Relaxed structures: Y8CSe3S4

One point defect at a time was put into Y8CSe3S4: S vacancy (site 2 of 2); C-on-S antisite (site 2 of 2); Y vacancy (next to 3 S and 3 Se). The perfect cell has 32 atoms. Its lattice was held, and the atoms relaxed.

A neutral S vacancy (site 2 of 2) in Y8CSe3S4 (R-3m), 32-atom cell, relaxed in r2SCAN:
{"group": "C2/m", "cell": {"a": 13.738, "b": 7.932, "c": 13.576, "beta": 109.71}, "sites": [["C", "4i", 0.2497, 0, 0.2507], ["S", "2b", 0, 0.5, 0], ["S", "2c", 0, 0, 0.5], ["S", "2d", 0, 0.5, 0.5], ["S", "4e", 0.25, 0.25, 0], ["S", "4f", 0.25, 0.25, 0.5], ["Se", "4i", 0.2473, 0.5, 0.247], ["Se", "8j", 0.0008, 0.2502, 0.751], ["Y", "4i", 0.1272, 0.5, 0.3826], ["Y", "4i", 0.1303, 0, 0.8833], ["Y", "4i", 0.1403, 0, 0.3663], ["Y", "4i", 0.1422, 0.5, 0.8703], ["Y", "8j", 0.1333, 0.2232, 0.1282], ["Y", "8j", 0.1364, 0.2757, 0.6331]]}

A neutral S vacancy (site 2 of 2) in Y8CSe3S4 (R-3m), 32-atom cell, relaxed in PBEsol:
{"group": "C2/m", "cell": {"a": 13.564, "b": 7.831, "c": 13.409, "beta": 109.71}, "sites": [["C", "4i", 0.2491, 0.5, 0.75], ["S", "2a", 0, 0, 0], ["S", "2b", 0, 0.5, 0], ["S", "2c", 0, 0, 0.5], ["S", "4e", 0.25, 0.25, 0], ["S", "4f", 0.25, 0.25, 0.5], ["Se", "4i", 0.2471, 0, 0.747], ["Se", "8j", 0.0006, 0.2505, 0.2512], ["Y", "4i", 0.1271, 0, 0.8824], ["Y", "4i", 0.1311, 0.5, 0.3828], ["Y", "4i", 0.1399, 0.5, 0.8676], ["Y", "4i", 0.1409, 0, 0.3711], ["Y", "8j", 0.1333, 0.275, 0.628], ["Y", "8j", 0.1355, 0.226, 0.1323]]}

A neutral C-on-S antisite (site 2 of 2) in Y8CSe3S4 (R-3m), 32-atom cell, relaxed in r2SCAN:
{"group": "C2/m", "cell": {"a": 13.738, "b": 7.932, "c": 13.576, "beta": 109.71}, "sites": [["C", "2a", 0, 0, 0], ["C", "4i", 0.2496, 0, 0.2504], ["S", "2b", 0, 0.5, 0], ["S", "2c", 0, 0, 0.5], ["S", "2d", 0, 0.5, 0.5], ["S", "4e", 0.25, 0.25, 0], ["S", "4f", 0.25, 0.25, 0.5], ["Se", "4i", 0.2471, 0.5, 0.2419], ["Se", "8j", 0.0014, 0.2519, 0.7495], ["Y", "4i", 0.1155, 0, 0.8922], ["Y", "4i", 0.1299, 0.5, 0.3841], ["Y", "4i", 0.1388, 0, 0.367], ["Y", "4i", 0.1431, 0.5, 0.8703], ["Y", "8j", 0.1221, 0.2136, 0.1196], ["Y", "8j", 0.1398, 0.2757, 0.6339]]}

A neutral C-on-S antisite (site 2 of 2) in Y8CSe3S4 (R-3m), 32-atom cell, relaxed in PBEsol:
{"group": "C2/m", "cell": {"a": 13.564, "b": 7.831, "c": 13.409, "beta": 109.71}, "sites": [["C", "2d", 0, 0.5, 0.5], ["C", "4i", 0.2493, 0.5, 0.75], ["S", "2a", 0, 0, 0], ["S", "2b", 0, 0.5, 0], ["S", "2c", 0, 0, 0.5], ["S", "4e", 0.25, 0.25, 0], ["S", "4f", 0.25, 0.25, 0.5], ["Se", "4i", 0.2468, 0, 0.7412], ["Se", "8j", 0.0011, 0.2485, 0.2496], ["Y", "4i", 0.1164, 0.5, 0.3915], ["Y", "4i", 0.1298, 0, 0.8836], ["Y", "4i", 0.1385, 0.5, 0.868], ["Y", "4i", 0.1417, 0, 0.3709], ["Y", "8j", 0.1223, 0.2847, 0.6195], ["Y", "8j", 0.139, 0.2258, 0.1334]]}

A neutral Y vacancy (next to 3 S and 3 Se) in Y8CSe3S4 (R-3m), 32-atom cell, relaxed in r2SCAN:
{"group": "R3m", "cell": {"a": 7.932, "c": 38.34}, "sites": [["C", "3a", 0, 0, 0.5002], ["C", "3a", 0, 0, 0.9988], ["S", "3a", 0, 0, 0.2501], ["S", "3a", 0, 0, 0.7493], ["S", "9b", 0.0004, 0.5002, 0.7503], ["S", "9b", 0.0025, 0.5013, 0.2497], ["Se", "9b", 0.0026, 0.5013, 0.9999], ["Se", "9b", 0.0053, 0.5027, 0.5007], ["Y", "3a", 0, 0, 0.1228], ["Y", "3a", 0, 0, 0.3782], ["Y", "3a", 0, 0, 0.6235], ["Y", "9b", 0.0312, 0.5156, 0.1274], ["Y", "9b", 0.0339, 0.5169, 0.626], ["Y", "9b", 0.1812, 0.3625, 0.2064], ["Y", "9b", 0.1847, 0.3693, 0.7059]]}

A neutral Y vacancy (next to 3 S and 3 Se) in Y8CSe3S4 (R-3m), 32-atom cell, relaxed in PBEsol:
{"group": "R3m", "cell": {"a": 7.831, "c": 37.87}, "sites": [["C", "3a", 0, 0, 0.5], ["C", "3a", 0, 0, 0.9991], ["S", "3a", 0, 0, 0.2501], ["S", "3a", 0, 0, 0.7492], ["S", "9b", 0.0013, 0.5007, 0.7504], ["S", "9b", 0.1668, 0.3337, 0.5826], ["Se", "9b", 0.0023, 0.5012, 0.9998], ["Se", "9b", 0.0094, 0.5047, 0.5012], ["Y", "3a", 0, 0, 0.1235], ["Y", "3a", 0, 0, 0.3781], ["Y", "3a", 0, 0, 0.623], ["Y", "9b", 0.0299, 0.515, 0.1272], ["Y", "9b", 0.0324, 0.5162, 0.6257], ["Y", "9b", 0.1807, 0.3615, 0.2065], ["Y", "9b", 0.1836, 0.3672, 0.7061]]}
